Relaxed structures: BaHfSi3O9

Biaxial strain was applied to BaHfSi3O9 in the (0001) plane. Positive strain is tensile. The atoms and the rest of the lattice relaxed, so that the only stress is the imposed one.

BaHfSi3O9 (P-6c2), relaxed in r2SCAN (VASP):
{"group": "P-6c2", "cell": {"a": 6.763, "c": 10.013}, "sites": [["Ba", "2a", 0, 0, 0], ["Hf", "2c", "1/3", "2/3", 0], ["O", "6k", 0.4197, 0.1376, 0.25], ["O", "12l", 0.088, 0.4092, 0.6162], ["Si", "6k", 0.4442, 0.0521, 0.75]]}

BaHfSi3O9 (P-6c2), relaxed in PBEsol (VASP):
{"group": "P-6c2", "cell": {"a": 6.743, "c": 10.036}, "sites": [["Ba", "2a", 0, 0, 0], ["Hf", "2c", "1/3", "2/3", 0], ["O", "6k", 0.4176, 0.1347, 0.25], ["O", "12l", 0.0892, 0.4065, 0.6156], ["Si", "6k", 0.4419, 0.0511, 0.75]]}

BaHfSi3O9 (P-6c2), -0.8% biaxial strain in the (0001) plane, relaxed in r2SCAN (VASP):
{"group": "P-6c2", "cell": {"a": 6.709, "c": 10.079}, "sites": [["Ba", "2a", 0, 0, 0], ["Hf", "2c", "1/3", "2/3", 0], ["O", "6k", 0.418, 0.1356, 0.25], ["O", "12l", 0.0886, 0.4081, 0.6166], ["Si", "6k", 0.4424, 0.0508, 0.75]]}

BaHfSi3O9 (P-6c2), -0.8% biaxial strain in the (0001) plane, relaxed in PBEsol (VASP):
{"group": "P-6c2", "cell": {"a": 6.689, "c": 10.104}, "sites": [["Ba", "2a", 0, 0, 0], ["Hf", "2c", "1/3", "2/3", 0], ["O", "6k", 0.4159, 0.1326, 0.25], ["O", "12l", 0.0899, 0.4054, 0.6159], ["Si", "6k", 0.4401, 0.0498, 0.75]]}

BaHfSi3O9 (P-6c2), +0.8% biaxial strain in the (0001) plane, relaxed in r2SCAN (VASP):
{"group": "P-6c2", "cell": {"a": 6.818, "c": 9.947}, "sites": [["Ba", "2a", 0, 0, 0], ["Hf", "2c", "1/3", "2/3", 0], ["O", "6k", 0.4214, 0.1397, 0.25], ["O", "12l", 0.0873, 0.4103, 0.6159], ["Si", "6k", 0.446, 0.0533, 0.75]]}

BaHfSi3O9 (P-6c2), +0.8% biaxial strain in the (0001) plane, relaxed in PBEsol (VASP):
{"group": "P-6c2", "cell": {"a": 6.796, "c": 9.97}, "sites": [["Ba", "2a", 0, 0, 0], ["Hf", "2c", "1/3", "2/3", 0], ["O", "6k", 0.4194, 0.1368, 0.25], ["O", "12l", 0.0886, 0.4076, 0.6152], ["Si", "6k", 0.4437, 0.0523, 0.75]]}

BaHfSi3O9 (P-6c2), +1.6% biaxial strain in the (0001) plane, relaxed in r2SCAN (VASP):
{"group": "P-6c2", "cell": {"a": 6.872, "c": 9.884}, "sites": [["Ba", "2a", 0, 0, 0], ["Hf", "2c", "1/3", "2/3", 0], ["O", "6k", 0.4231, 0.1418, 0.25], ["O", "12l", 0.0867, 0.4115, 0.6155], ["Si", "6k", 0.4478, 0.0544, 0.75]]}

BaHfSi3O9 (P-6c2), +1.6% biaxial strain in the (0001) plane, relaxed in PBEsol (VASP):
{"group": "P-6c2", "cell": {"a": 6.85, "c": 9.905}, "sites": [["Ba", "2a", 0, 0, 0], ["Hf", "2c", "1/3", "2/3", 0], ["O", "6k", 0.4211, 0.1389, 0.25], ["O", "12l", 0.0879, 0.4087, 0.6149], ["Si", "6k", 0.4456, 0.0535, 0.75]]}

BaHfSi3O9 (P-6c2), +1.6% biaxial strain in the (0001) plane, other dimensions held, relaxed in r2SCAN (VASP):
{"group": "P-6c2", "cell": {"a": 6.872, "c": 10.013}, "sites": [["Ba", "2a", 0, 0, 0], ["Hf", "2c", "1/3", "2/3", 0], ["O", "6k", 0.4228, 0.1425, 0.25], ["O", "12l", 0.0871, 0.4134, 0.6164], ["Si", "6k", 0.4481, 0.0535, 0.75]]}

BaHfSi3O9 (P-6c2), +1.6% biaxial strain in the (0001) plane, other dimensions held, relaxed in PBEsol (VASP):
{"group": "P-6c2", "cell": {"a": 6.85, "c": 10.036}, "sites": [["Ba", "2a", 0, 0, 0], ["Hf", "2c", "1/3", "2/3", 0], ["O", "6k", 0.4209, 0.1396, 0.25], ["O", "12l", 0.0884, 0.4105, 0.6158], ["Si", "6k", 0.4457, 0.0525, 0.75]]}
